Relaxed structures: Li2GeMoN4

Biaxial strain was applied to Li2GeMoN4 in the (001) plane. Positive strain is tensile. The atoms and the rest of the lattice relaxed, so that the only stress is the imposed one.

Li2GeMoN4 (I-4), -1% biaxial strain in the (001) plane, relaxed in HSE06:
{"group": "I-4", "cell": {"a": 4.64, "c": 8.669}, "sites": [["Ge", "2b", 0, 0, 0.5], ["Li", "2a", 0, 0, 0], ["Li", "2d", 0, 0.5, 0.75], ["Mo", "2c", 0, 0.5, 0.25], ["N", "8g", 0.2021, 0.2483, 0.3733]]}

Li2GeMoN4 (I-4), -1% biaxial strain in the (001) plane, relaxed in PBEsol:
{"group": "I-4", "cell": {"a": 4.628, "c": 8.704}, "sites": [["Ge", "2b", 0, 0, 0.5], ["Li", "2a", 0, 0, 0], ["Li", "2d", 0, 0.5, 0.75], ["Mo", "2c", 0, 0.5, 0.25], ["N", "8g", 0.2063, 0.2477, 0.3734]]}

Li2GeMoN4 (I-4), -1% biaxial strain in the (001) plane, relaxed in r2SCAN:
{"group": "I-4", "cell": {"a": 4.641, "c": 8.696}, "sites": [["Ge", "2b", 0, 0, 0.5], ["Li", "2a", 0, 0, 0], ["Li", "2d", 0, 0.5, 0.75], ["Mo", "2c", 0, 0.5, 0.25], ["N", "8g", 0.2045, 0.2474, 0.3738]]}

Li2GeMoN4 (I-4), +1% biaxial strain in the (001) plane, relaxed in HSE06:
{"group": "I-4", "cell": {"a": 4.734, "c": 8.509}, "sites": [["Ge", "2b", 0, 0, 0.5], ["Li", "2a", 0, 0, 0], ["Li", "2d", 0, 0.5, 0.75], ["Mo", "2c", 0, 0.5, 0.25], ["N", "8g", 0.1975, 0.2486, 0.3734]]}

Li2GeMoN4 (I-4), +1% biaxial strain in the (001) plane, relaxed in PBEsol:
{"group": "I-4", "cell": {"a": 4.721, "c": 8.537}, "sites": [["Ge", "2b", 0, 0, 0.5], ["Li", "2a", 0, 0, 0], ["Li", "2d", 0, 0.5, 0.75], ["Mo", "2c", 0, 0.5, 0.25], ["N", "8g", 0.202, 0.248, 0.3735]]}

Li2GeMoN4 (I-4), +1% biaxial strain in the (001) plane, relaxed in r2SCAN:
{"group": "I-4", "cell": {"a": 4.735, "c": 8.532}, "sites": [["Ge", "2b", 0, 0, 0.5], ["Li", "2a", 0, 0, 0], ["Li", "2d", 0, 0.5, 0.75], ["Mo", "2c", 0, 0.5, 0.25], ["N", "8g", 0.2, 0.2477, 0.3739]]}

Li2GeMoN4 (I-4), +2% biaxial strain in the (001) plane, relaxed in HSE06:
{"group": "I-4", "cell": {"a": 4.781, "c": 8.428}, "sites": [["Ge", "2b", 0, 0, 0.5], ["Li", "2a", 0, 0, 0], ["Li", "2d", 0, 0.5, 0.75], ["Mo", "2c", 0, 0.5, 0.25], ["N", "8g", 0.1952, 0.2488, 0.3735]]}

Li2GeMoN4 (I-4), +2% biaxial strain in the (001) plane, relaxed in PBEsol:
{"group": "I-4", "cell": {"a": 4.768, "c": 8.454}, "sites": [["Ge", "2b", 0, 0, 0.5], ["Li", "2a", 0, 0, 0], ["Li", "2d", 0, 0.5, 0.75], ["Mo", "2c", 0, 0.5, 0.25], ["N", "8g", 0.1997, 0.2482, 0.3736]]}

Li2GeMoN4 (I-4), +2% biaxial strain in the (001) plane, relaxed in r2SCAN:
{"group": "I-4", "cell": {"a": 4.782, "c": 8.449}, "sites": [["Ge", "2b", 0, 0, 0.5], ["Li", "2a", 0, 0, 0], ["Li", "2d", 0, 0.5, 0.75], ["Mo", "2c", 0, 0.5, 0.25], ["N", "8g", 0.1978, 0.2479, 0.3739]]}

Li2GeMoN4 (I-4), +2% biaxial strain in the (001) plane, other dimensions held, relaxed in HSE06:
{"group": "I-4", "cell": {"a": 4.781, "c": 8.589}, "sites": [["Ge", "2b", 0, 0, 0.5], ["Li", "2a", 0, 0, 0], ["Li", "2d", 0, 0.5, 0.75], ["Mo", "2c", 0, 0.5, 0.25], ["N", "8g", 0.1923, 0.2486, 0.3731]]}

Li2GeMoN4 (I-4), +2% biaxial strain in the (001) plane, other dimensions held, relaxed in PBEsol:
{"group": "I-4", "cell": {"a": 4.768, "c": 8.621}, "sites": [["Ge", "2b", 0, 0, 0.5], ["Li", "2a", 0, 0, 0], ["Li", "2d", 0, 0.5, 0.75], ["Mo", "2c", 0, 0.5, 0.25], ["N", "8g", 0.1967, 0.2479, 0.3732]]}

Li2GeMoN4 (I-4), +2% biaxial strain in the (001) plane, other dimensions held, relaxed in r2SCAN:
{"group": "I-4", "cell": {"a": 4.782, "c": 8.615}, "sites": [["Ge", "2b", 0, 0, 0.5], ["Li", "2a", 0, 0, 0], ["Li", "2d", 0, 0.5, 0.75], ["Mo", "2c", 0, 0.5, 0.25], ["N", "8g", 0.1948, 0.2476, 0.3736]]}
